WTe2O8 (P-3m1)

WTe2O8 was modelled from WMo2O8 (P-3m1) by replacing Mo by Te.

How was it computed?
Our DFT code relaxed the cell in r2SCAN+rVV10, with our DFT code's soft PAW datasets, plane waves to 500 eV, Gaussian smearing of 0.1 eV. That geometry also served for the hybrid HSE06 (our DFT code). A copy was also relaxed with rVV10 (our DFT code).

Computing times, on virtual CPUs of a shared AMD EPYC server
Method | k-points | One run
r2SCAN+rVV10 (our DFT code) | 7×7×6 | 46 s on 1 CPU
r2SCAN+rVV10 (VASP) | 7×7×6 | not given
rVV10 (our DFT code) | 7×7×6 | 35 s on 1 CPU
TASK (VASP) | 7×7×6 | not given
r2SCAN (our DFT code) | 7×7×6 | 28 s on 1 CPU
HSE06 (our DFT code) | 7×7×6 | 93 s on 6 CPUs
One run is the wall time to compute the 11-atom cell from scratch, at fixed geometry with those k-points, plus any analysis of its bands, orbitals and charges, which differs between methods.

The cell's proportions changed by 47% as it relaxed. A machine-learned potential finds that this structure, once disturbed, distorts and gains at least 225 meV per atom. Relaxed with r2SCAN+rVV10 (VASP) in place of r2SCAN+rVV10 (our DFT code), this cell has proportions that differ by 4%, so its geometry is uncertain. HSE06 tends to make a metal's bands too wide and its moments too large, so a GGA is often nearer to measurement. The density of states is a broadened average over interpolated bands, and can be 20% or more from the value at the Fermi level itself.

Where are the atoms?
The crystal is trigonal (P-3m1). Its primitive cell in extended XYZ format, in Å:
11
Lattice="-3.0488 5.2807 0 -3.0488 -5.2807 0 0 0 4.3061" pbc="T T T"
O -3.049 -1.76 3.045
O -3.049 1.76 1.261
O -3.049 -3.708 1.074
O -3.049 3.708 3.232
O -1.362 -0.787 1.074
O -4.735 0.787 3.232
O -4.735 -0.787 1.074
O -1.362 0.787 3.232
Te -3.049 -1.76 1.196
Te -3.049 1.76 3.11
W 0 0 0

What does the calculation predict?
Property | r2SCAN+rVV10 | HSE06 | rVV10
Formation energy (eV/atom) | −1.151 | n/a | −1.184
Volume per atom (Å³) | 12.61 | n/a | 13.51
Density of states within 0.4 eV of E_F (states/eV per atom) | 0.22 | 0.18 | 0.27

It has no band gap in r2SCAN+rVV10, and the states at the Fermi level are mainly O p and Te s. It has none in HSE06 either. In VASP, r2SCAN+rVV10 gives a volume per atom of 12.34 Å³.

What is known of its stability?
At 0 K, rVV10 finds it unstable against strain.